Relaxed structures: BaMg4Ge2Si

In BaMg4Ge2Si, every Ge atom was replaced by Ga, Sn or Pb. Each began in the structure of BaMg4Ge2Si, and the atoms and the lattice relaxed within its symmetry.

BaMg4Ge2Si (P4/mmm), relaxed in LDA (VASP):
{"group": "P4/mmm", "cell": {"a": 4.559, "c": 8.564}, "sites": [["Ba", "1a", 0, 0, 0], ["Ge", "2h", 0.5, 0.5, 0.1474], ["Mg", "4i", 0, 0.5, 0.3198], ["Si", "1b", 0, 0, 0.5]]}

BaMg4Ge2Si (P4/mmm), relaxed in SCAN+rVV10 (VASP):
{"group": "P4/mmm", "cell": {"a": 4.596, "c": 8.666}, "sites": [["Ba", "1a", 0, 0, 0], ["Ge", "2h", 0.5, 0.5, 0.149], ["Mg", "4i", 0, 0.5, 0.3203], ["Si", "1b", 0, 0, 0.5]]}

BaMg4Ge2Si (P4/mmm), relaxed in HSE06 (our DFT code):
{"group": "P4/mmm", "cell": {"a": 4.624, "c": 8.707}, "sites": [["Ba", "1a", 0, 0, 0], ["Ge", "2h", 0.5, 0.5, 0.1477], ["Mg", "4i", 0, 0.5, 0.3197], ["Si", "1b", 0, 0, 0.5]]}

BaMg4Ge2Si (P4/mmm), relaxed in HSE12 (our DFT code):
{"group": "P4/mmm", "cell": {"a": 4.619, "c": 8.699}, "sites": [["Ba", "1a", 0, 0, 0], ["Ge", "2h", 0.5, 0.5, 0.1475], ["Mg", "4i", 0, 0.5, 0.3196], ["Si", "1b", 0, 0, 0.5]]}

BaMg4Ga2Si (P4/mmm), relaxed in PBEsol (our DFT code):
{"group": "P4/mmm", "cell": {"a": 4.576, "c": 8.954}, "sites": [["Ba", "1a", 0, 0, 0], ["Ga", "2h", 0.5, 0.5, 0.1384], ["Mg", "4i", 0, 0.5, 0.3234], ["Si", "1b", 0, 0, 0.5]]}

BaMg4Ga2Si (P4/mmm), relaxed in LDA (VASP):
{"group": "P4/mmm", "cell": {"a": 4.529, "c": 8.834}, "sites": [["Ba", "1a", 0, 0, 0], ["Ga", "2h", 0.5, 0.5, 0.1385], ["Mg", "4i", 0, 0.5, 0.3226], ["Si", "1b", 0, 0, 0.5]]}

BaMg4Ga2Si (P4/mmm), relaxed in SCAN+rVV10 (VASP):
{"group": "P4/mmm", "cell": {"a": 4.584, "c": 8.96}, "sites": [["Ba", "1a", 0, 0, 0], ["Ga", "2h", 0.5, 0.5, 0.1391], ["Mg", "4i", 0, 0.5, 0.324], ["Si", "1b", 0, 0, 0.5]]}

BaMg4Ga2Si (P4/mmm), relaxed in r2SCAN+SOC (our DFT code):
{"group": "P4/mmm", "cell": {"a": 4.609, "c": 9.006}, "sites": [["Ba", "1a", 0, 0, 0], ["Ga", "2h", 0.5, 0.5, 0.139], ["Mg", "4i", 0, 0.5, 0.3239], ["Si", "1b", 0, 0, 0.5]]}

BaMg4Ga2Si (P4/mmm), relaxed in HSE06 (our DFT code):
{"group": "P4/mmm", "cell": {"a": 4.611, "c": 9.061}, "sites": [["Ba", "1a", 0, 0, 0], ["Ga", "2h", 0.5, 0.5, 0.1375], ["Mg", "4i", 0, 0.5, 0.3249], ["Si", "1b", 0, 0, 0.5]]}

BaMg4Ga2Si (P4/mmm), relaxed in HSE12 (our DFT code):
{"group": "P4/mmm", "cell": {"a": 4.608, "c": 9.055}, "sites": [["Ba", "1a", 0, 0, 0], ["Ga", "2h", 0.5, 0.5, 0.1371], ["Mg", "4i", 0, 0.5, 0.3249], ["Si", "1b", 0, 0, 0.5]]}

BaMg4Sn2Si (P4/mmm), relaxed in PBEsol (our DFT code):
{"group": "P4/mmm", "cell": {"a": 4.738, "c": 9.171}, "sites": [["Ba", "1a", 0, 0, 0], ["Mg", "4i", 0, 0.5, 0.3316], ["Si", "1b", 0, 0, 0.5], ["Sn", "2h", 0.5, 0.5, 0.1548]]}

BaMg4Sn2Si (P4/mmm), relaxed in LDA (VASP):
{"group": "P4/mmm", "cell": {"a": 4.698, "c": 9.084}, "sites": [["Ba", "1a", 0, 0, 0], ["Mg", "4i", 0, 0.5, 0.3318], ["Si", "1b", 0, 0, 0.5], ["Sn", "2h", 0.5, 0.5, 0.1552]]}

BaMg4Sn2Si (P4/mmm), relaxed in SCAN+rVV10 (VASP):
{"group": "P4/mmm", "cell": {"a": 4.742, "c": 9.17}, "sites": [["Ba", "1a", 0, 0, 0], ["Mg", "4i", 0, 0.5, 0.3314], ["Si", "1b", 0, 0, 0.5], ["Sn", "2h", 0.5, 0.5, 0.1564]]}

BaMg4Sn2Si (P4/mmm), relaxed in r2SCAN+SOC (our DFT code):
{"group": "P4/mmm", "cell": {"a": 4.772, "c": 9.23}, "sites": [["Ba", "1a", 0, 0, 0], ["Mg", "4i", 0, 0.5, 0.331], ["Si", "1b", 0, 0, 0.5], ["Sn", "2h", 0.5, 0.5, 0.1565]]}

BaMg4Sn2Si (P4/mmm), relaxed in HSE06 (our DFT code):
{"group": "P4/mmm", "cell": {"a": 4.776, "c": 9.204}, "sites": [["Ba", "1a", 0, 0, 0], ["Mg", "4i", 0, 0.5, 0.3303], ["Si", "1b", 0, 0, 0.5], ["Sn", "2h", 0.5, 0.5, 0.1557]]}

BaMg4Sn2Si (P4/mmm), relaxed in HSE12 (our DFT code):
{"group": "P4/mmm", "cell": {"a": 4.771, "c": 9.196}, "sites": [["Ba", "1a", 0, 0, 0], ["Mg", "4i", 0, 0.5, 0.3301], ["Si", "1b", 0, 0, 0.5], ["Sn", "2h", 0.5, 0.5, 0.1556]]}

BaMg4Pb2Si (P4/mmm), relaxed in PBEsol (our DFT code):
{"group": "P4/mmm", "cell": {"a": 4.737, "c": 9.509}, "sites": [["Ba", "1a", 0, 0, 0], ["Mg", "4i", 0, 0.5, 0.3372], ["Pb", "2h", 0.5, 0.5, 0.1581], ["Si", "1b", 0, 0, 0.5]]}

BaMg4Pb2Si (P4/mmm), relaxed in LDA (VASP):
{"group": "P4/mmm", "cell": {"a": 4.701, "c": 9.397}, "sites": [["Ba", "1a", 0, 0, 0], ["Mg", "4i", 0, 0.5, 0.3373], ["Pb", "2h", 0.5, 0.5, 0.1578], ["Si", "1b", 0, 0, 0.5]]}

BaMg4Pb2Si (P4/mmm), relaxed in SCAN+rVV10 (VASP):
{"group": "P4/mmm", "cell": {"a": 4.719, "c": 9.531}, "sites": [["Ba", "1a", 0, 0, 0], ["Mg", "4i", 0, 0.5, 0.337], ["Pb", "2h", 0.5, 0.5, 0.1596], ["Si", "1b", 0, 0, 0.5]]}

BaMg4Pb2Si (P4/mmm), relaxed in r2SCAN+SOC (our DFT code):
{"group": "P4/mmm", "cell": {"a": 4.75, "c": 9.576}, "sites": [["Ba", "1a", 0, 0, 0], ["Mg", "4i", 0, 0.5, 0.3368], ["Pb", "2h", 0.5, 0.5, 0.1615], ["Si", "1b", 0, 0, 0.5]]}

BaMg4Pb2Si (P4/mmm), relaxed in HSE06 (our DFT code):
{"group": "P4/mmm", "cell": {"a": 4.791, "c": 9.438}, "sites": [["Ba", "1a", 0, 0, 0], ["Mg", "4i", 0, 0.5, 0.3349], ["Pb", "2h", 0.5, 0.5, 0.1594], ["Si", "1b", 0, 0, 0.5]]}

BaMg4Pb2Si (P4/mmm), relaxed in HSE12 (our DFT code):
{"group": "P4/mmm", "cell": {"a": 4.786, "c": 9.416}, "sites": [["Ba", "1a", 0, 0, 0], ["Mg", "4i", 0, 0.5, 0.3344], ["Pb", "2h", 0.5, 0.5, 0.1593], ["Si", "1b", 0, 0, 0.5]]}

BaMg4Sn2Si (P4/mmm), held on the lattice of BaMg4Ge2Si, relaxed in r2SCAN (our DFT code):
{"group": "P4/mmm", "cell": {"a": 4.622, "c": 8.712}, "sites": [["Ba", "1a", 0, 0, 0], ["Mg", "4i", 0, 0.5, 0.3316], ["Si", "1b", 0, 0, 0.5], ["Sn", "2h", 0.5, 0.5, 0.1575]]}

BaMg4Sn2Si (P4/mmm), held on the lattice of BaMg4Ge2Si, relaxed in PBEsol (our DFT code):
{"group": "P4/mmm", "cell": {"a": 4.599, "c": 8.649}, "sites": [["Ba", "1a", 0, 0, 0], ["Mg", "4i", 0, 0.5, 0.3318], ["Si", "1b", 0, 0, 0.5], ["Sn", "2h", 0.5, 0.5, 0.1566]]}

BaMg4Sn2Si (P4/mmm), held on the lattice of BaMg4Ge2Si, relaxed in LDA (VASP):
{"group": "P4/mmm", "cell": {"a": 4.559, "c": 8.564}, "sites": [["Ba", "1a", 0, 0, 0], ["Mg", "4i", 0, 0.5, 0.3321], ["Si", "1b", 0, 0, 0.5], ["Sn", "2h", 0.5, 0.5, 0.157]]}

BaMg4Sn2Si (P4/mmm), held on the lattice of BaMg4Ge2Si, relaxed in SCAN+rVV10 (VASP):
{"group": "P4/mmm", "cell": {"a": 4.596, "c": 8.666}, "sites": [["Ba", "1a", 0, 0, 0], ["Mg", "4i", 0, 0.5, 0.3318], ["Si", "1b", 0, 0, 0.5], ["Sn", "2h", 0.5, 0.5, 0.1573]]}

BaMg4Sn2Si (P4/mmm), held on the lattice of BaMg4Ge2Si, relaxed in r2SCAN+SOC (our DFT code):
{"group": "P4/mmm", "cell": {"a": 4.622, "c": 8.712}, "sites": [["Ba", "1a", 0, 0, 0], ["Mg", "4i", 0, 0.5, 0.3315], ["Si", "1b", 0, 0, 0.5], ["Sn", "2h", 0.5, 0.5, 0.1576]]}

BaMg4Sn2Si (P4/mmm), held on the lattice of BaMg4Ge2Si, relaxed in HSE06 (our DFT code):
{"group": "P4/mmm", "cell": {"a": 4.625, "c": 8.706}, "sites": [["Ba", "1a", 0, 0, 0], ["Mg", "4i", 0, 0.5, 0.331], ["Si", "1b", 0, 0, 0.5], ["Sn", "2h", 0.5, 0.5, 0.1569]]}

BaMg4Sn2Si (P4/mmm), held on the lattice of BaMg4Ge2Si, relaxed in HSE12 (our DFT code):
{"group": "P4/mmm", "cell": {"a": 4.619, "c": 8.698}, "sites": [["Ba", "1a", 0, 0, 0], ["Mg", "4i", 0, 0.5, 0.3308], ["Si", "1b", 0, 0, 0.5], ["Sn", "2h", 0.5, 0.5, 0.1568]]}
